Crystal record: Y2Si3P4O3 (P-421m)

This crystal was built from Y2Si3N4O3 (P-421m) by replacing N by P.

Method
The geometry is from PBE (VASP, 520 eV cutoff) under symmetry constraints. Single-point runs followed with the hybrid HSE06@PBE (GPAW). Values from the machine-learned potential SevenNet-0 follow a separate relaxation.

Computing times, on virtual CPUs of a shared server
Method | k-points | One run
PBE (VASP) | 3×3×4 | not given
HSE06@PBE (GPAW) | 2×2×3 | 5.9 min on 8 CPUs
SevenNet-0 | n/a | under 1 s on 1 CPU
One run is the wall time to compute the 24-atom cell from scratch, at fixed geometry with those k-points, plus any analysis of its bands, orbitals and charges, which differs between methods.

The HSE06@PBE k-mesh misses a band edge, which was reached by a step of 0.11 eV along the PBE bands. The formation energy's elemental references include orthorhombic P.

Structure
Tetragonal, P-421m (No. 113), with a = 9.130 Å, c = 5.310 Å
P 8f (0.176, 0.066, 0.734)
O 4e (0.401, 0.099, 0.246), 2c (0, 1/2, 0.210)
Si 4e (0.123, 0.623, 0.058), 2a (0, 0, 0)
Y 4e (0.134, 0.366, 0.556)

Y has 3 O at 2.39 to 2.53 and 4 P at 2.92 to 2.96 Å.

Properties
Band gap (eV): PBE gives 1.27, HSE06@PBE gives 2.01
Formation energy (eV/atom): PBE gives −1.478, SevenNet-0 gives −1.487
Volume per atom (Å³): PBE gives 18.44, SevenNet-0 gives 18.42
Bulk modulus (GPa): SevenNet-0 gives 80
Harmonic-mean electron mass (m_e): PBE gives 0.634
Harmonic-mean hole mass (m_e): PBE gives 0.86

In PBE the gap is indirect; the valence edge is mainly P p and Y d; the conduction edge is mainly Y d and Si s.

Stability
At 0 K, SevenNet-0 finds no imaginary vibration in a supercell of 48 atoms.